Relaxed structures: As2Te3

Sheets with different numbers of (100) layers were taken from layered As2Te3, stacked as in the bulk. Each sheet stands free in vacuum, and its atoms and in-plane lattice relaxed.

A sheet of As2Te3 (C2/m), 1 layer, relaxed in r2SCAN+D3(BJ) (VASP):
10
Lattice="10.1147 0 0 0 4.0019 0 0 0 19.2451" pbc="T T F"
Te 7.348 0 6.553
Te 0.544 2.001 7.839
As 5.974 2.001 7.793
As 9.046 0 8.986
Te 3.701 0 9.138
Te 7.212 2.001 10.107
As 1.867 2.001 10.259
Te 0.254 0 11.406
As 4.939 0 11.453
Te 3.565 2.001 12.692

A sheet of As2Te3 (C2/m), 2 layers, relaxed in r2SCAN+D3(BJ) (VASP):
20
Lattice="9.9999 0 0 0 4.0091 0 0 0 26.2356" pbc="T T F"
Te 7.352 0 6.36
As 5.97 2.005 7.576
Te 0.661 2.005 7.7
As 9.037 0 8.822
Te 3.784 0 9.049
Te 7.174 2.005 9.917
As 1.957 2.005 10.142
Te 0.313 0 11.258
As 5.044 0 11.362
Te 3.635 2.005 12.586
Te 7.943 2.005 13.649
As 6.534 0 14.874
Te 1.266 0 14.978
As 9.621 2.005 16.093
Te 4.404 2.005 16.318
Te 7.794 0 17.187
As 2.541 0 17.414
Te 0.917 2.005 18.536
As 5.608 2.005 18.66
Te 4.226 0 19.875
